Relaxed structures: Bi3Te2Se

One point defect at a time was put into Bi3Te2Se: Bi vacancy (site 2 of 6); Bi vacancy (site 3 of 6); Bi vacancy (site 4 of 6). The perfect cell has 36 atoms. Its lattice was held, and the atoms relaxed.

Bi3Te2Se (P3m1), relaxed in PBE+D3(BJ) (GPAW):
{"group": "P3m1", "cell": {"a": 4.349, "c": 23.352}, "sites": [["Bi", "1a", 0, 0, 0.138], ["Bi", "1a", 0, 0, 0.879], ["Bi", "1b", "1/3", "2/3", 0.4508], ["Bi", "1b", "1/3", "2/3", 0.7052], ["Bi", "1c", "2/3", "1/3", 0.2914], ["Bi", "1c", "2/3", "1/3", 0.5247], ["Se", "1a", 0, 0, 0.3556], ["Se", "1b", "1/3", "2/3", 0.2159], ["Te", "1a", 0, 0, 0.6297], ["Te", "1b", "1/3", "2/3", 0.9543], ["Te", "1c", "2/3", "1/3", 0.0632], ["Te", "1c", "2/3", "1/3", 0.7922]]}

A neutral Bi vacancy (site 2 of 6) in Bi3Te2Se (P3m1), 36-atom cell, relaxed in PBE+D3(BJ) (GPAW):
{"group": "P31m", "cell": {"a": 7.534, "c": 23.352}, "sites": [["Bi", "1a", 0, 0, 0.4622], ["Bi", "2b", "1/3", "2/3", 0.4553], ["Bi", "2b", "1/3", "2/3", 0.7055], ["Bi", "3c", 0, 0.334, 0.1344], ["Bi", "3c", 0, 0.3424, 0.8735], ["Bi", "3c", 0, 0.6525, 0.5354], ["Bi", "3c", 0, 0.6667, 0.2906], ["Se", "1a", 0, 0, 0.2156], ["Se", "2b", "1/3", "2/3", 0.2153], ["Se", "3c", 0, 0.332, 0.3564], ["Te", "1a", 0, 0, 0.948], ["Te", "2b", "1/3", "2/3", 0.9512], ["Te", "3c", 0, 0.3249, 0.633], ["Te", "3c", 0, 0.6672, 0.0595], ["Te", "3c", 0, 0.6766, 0.7887]]}

A neutral Bi vacancy (site 3 of 6) in Bi3Te2Se (P3m1), 36-atom cell, spin-polarized, relaxed in PBE+D3(BJ) (GPAW):
{"group": "P31m", "cell": {"a": 7.534, "c": 23.352}, "sites": [["Bi", "1a", 0, 0, 0.128], ["Bi", "2b", "1/3", "2/3", 0.1318], ["Bi", "2b", "1/3", "2/3", 0.887], ["Bi", "3c", 0, 0.3299, 0.5307], ["Bi", "3c", 0, 0.3333, 0.287], ["Bi", "3c", 0, 0.6595, 0.7133], ["Bi", "3c", 0, 0.6671, 0.4536], ["Se", "1a", 0, 0, 0.3531], ["Se", "2b", "1/3", "2/3", 0.3527], ["Se", "3c", 0, 0.6647, 0.2125], ["Te", "1a", 0, 0, 0.6331], ["Te", "2b", "1/3", "2/3", 0.6328], ["Te", "3c", 0, 0.3284, 0.794], ["Te", "3c", 0, 0.3386, 0.0561], ["Te", "3c", 0, 0.6843, 0.9522]]}

A neutral Bi vacancy (site 4 of 6) in Bi3Te2Se (P3m1), 36-atom cell, relaxed in PBE+D3(BJ) (GPAW):
{"group": "P31m", "cell": {"a": 7.534, "c": 23.352}, "sites": [["Bi", "1a", 0, 0, 0.8884], ["Bi", "2b", "1/3", "2/3", 0.1296], ["Bi", "2b", "1/3", "2/3", 0.8846], ["Bi", "3c", 0, 0.3333, 0.5247], ["Bi", "3c", 0, 0.3365, 0.2838], ["Bi", "3c", 0, 0.6658, 0.709], ["Bi", "3c", 0, 0.6704, 0.4477], ["Se", "1a", 0, 0, 0.3538], ["Se", "2b", "1/3", "2/3", 0.3529], ["Se", "3c", 0, 0.6614, 0.2139], ["Te", "1a", 0, 0, 0.6311], ["Te", "2b", "1/3", "2/3", 0.6317], ["Te", "3c", 0, 0.3211, 0.0629], ["Te", "3c", 0, 0.3338, 0.7944], ["Te", "3c", 0, 0.6616, 0.9607]]}
